Crystal record: Ag12SiGeS2O16 (I-4m2)

Ag12SiGeS2O16 was built from Ag6SiSO8 (I41/amd) by replacing 50% of the Si by Ge in an ordered pattern.

How was it computed?
We optimised the atoms and lattice with plane-wave r2SCAN in VASP, keeping the symmetry. We then ran the hybrid HSE06 (VASP) on the result. For comparison we relaxed it with PBEsol (Quantum ESPRESSO).

Computing times, on virtual CPUs of a shared Intel Xeon server
Method | k-points | One run
r2SCAN (VASP) | 3×3×3 | not given
PBEsol (Quantum ESPRESSO) | 3×3×3 | 6.8 min on 8 CPUs
HSE06 (VASP) | 2×2×2 | not given
One run is the wall time to compute the 32-atom cell from scratch, at fixed geometry with those k-points, plus any analysis of its bands, orbitals and charges, which differs between methods.

The formation energy's elemental references include the S8 molecule.

What does the calculation predict?
Band gap (eV): r2SCAN gives 0.02, HSE06 gives 0.85, PBEsol gives 0.00
Formation energy (eV/atom): r2SCAN gives −0.998, PBEsol gives −0.866
Volume per atom (Å³): r2SCAN gives 13.73, PBEsol gives 13.40

The r2SCAN gap is so narrow that the bands may be crossed or inverted.

What is known of its stability?
At 0 K, the machine-learned potential MACE-MPA-0 finds no imaginary vibration at the zone centre.

Where are the atoms?
{"space_group": "I-4m2 (No. 119)", "abc_angstrom": [6.953, 6.953, 18.177], "angles": [90, 90, 90], "sites": [["O", "8i", 0.1957, 0, 0.4492], ["O", "8i", 0, 0.2903, 0.1951], ["O", "8i", 0.1745, 0, 0.0468], ["O", "8i", 0.3258, 0, 0.203], ["Ge", "2c", 0, 0.5, 0.25], ["Si", "2b", 0, 0, 0.5], ["S", "2a", 0, 0, 0], ["S", "2d", 0.5, 0, 0.25], ["Ag", "4e", 0, 0, 0.2673], ["Ag", "4f", 0, 0.5, 0.0164], ["Ag", "16j", 0.2521, 0.2914, 0.1239]]}

Si has 4 O at 1.64 Å; Ag has 4 O at 2.18 to 2.55 Å; Ge has 4 O at 1.77 Å.